Relaxed structures: Li2LuBiTe4

In Li2LuBiTe4, a fraction x of the Li atoms was replaced by Ag. Every composition used one cell of 8 atoms with 2 of these sites, and the atoms and the lattice relaxed.

Li2LuBiTe4 (P2/m), relaxed in r2SCAN (our DFT code):
{"group": "P2/m", "cell": {"a": 7.52, "b": 4.338, "c": 7.559, "beta": 109.63}, "sites": [["Bi", "1g", 0.5, 0, 0.5], ["Li", "1a", 0, 0, 0], ["Li", "1f", 0, 0.5, 0.5], ["Lu", "1e", 0.5, 0.5, 0], ["Te", "2m", 0.2504, 0, 0.7564], ["Te", "2n", 0.2436, 0.5, 0.2389]]}

Li2LuBiTe4 (P2/m), relaxed in AM05 (VASP):
{"group": "P2/m", "cell": {"a": 7.418, "b": 4.293, "c": 7.477, "beta": 109.64}, "sites": [["Bi", "1g", 0.5, 0, 0.5], ["Li", "1a", 0, 0, 0], ["Li", "1f", 0, 0.5, 0.5], ["Lu", "1e", 0.5, 0.5, 0], ["Te", "2m", 0.2475, 0, 0.7557], ["Te", "2n", 0.2403, 0.5, 0.238]]}

LiAgLuBiTe4 (P2/m), relaxed in PBEsol (our DFT code):
{"group": "P2/m", "cell": {"a": 7.36, "b": 4.286, "c": 7.48, "beta": 110.17}, "sites": [["Ag", "1a", 0, 0, 0], ["Bi", "1g", 0.5, 0, 0.5], ["Li", "1f", 0, 0.5, 0.5], ["Lu", "1e", 0.5, 0.5, 0], ["Te", "2m", 0.2438, 0, 0.7543], ["Te", "2n", 0.234, 0.5, 0.2339]]}

LiAgLuBiTe4 (P2/m), relaxed in AM05 (VASP):
{"group": "P2/m", "cell": {"a": 7.394, "b": 4.293, "c": 7.497, "beta": 110.2}, "sites": [["Ag", "1a", 0, 0, 0], ["Bi", "1g", 0.5, 0, 0.5], ["Li", "1f", 0, 0.5, 0.5], ["Lu", "1e", 0.5, 0.5, 0], ["Te", "2m", 0.2451, 0, 0.7545], ["Te", "2n", 0.235, 0.5, 0.2337]]}

Ag2LuBiTe4 (P2/m), relaxed in PBEsol (our DFT code):
{"group": "P2/m", "cell": {"a": 7.281, "b": 4.314, "c": 7.472, "beta": 109.79}, "sites": [["Ag", "1a", 0, 0, 0], ["Ag", "1f", 0, 0.5, 0.5], ["Bi", "1g", 0.5, 0, 0.5], ["Lu", "1e", 0.5, 0.5, 0], ["Te", "2m", 0.2412, 0, 0.7552], ["Te", "2n", 0.2321, 0.5, 0.2375]]}

Ag2LuBiTe4 (P2/m), relaxed in AM05 (VASP):
{"group": "P2/m", "cell": {"a": 7.302, "b": 4.321, "c": 7.485, "beta": 109.76}, "sites": [["Ag", "1a", 0, 0, 0], ["Ag", "1f", 0, 0.5, 0.5], ["Bi", "1g", 0.5, 0, 0.5], ["Lu", "1e", 0.5, 0.5, 0], ["Te", "2m", 0.2419, 0, 0.7553], ["Te", "2n", 0.2329, 0.5, 0.2378]]}
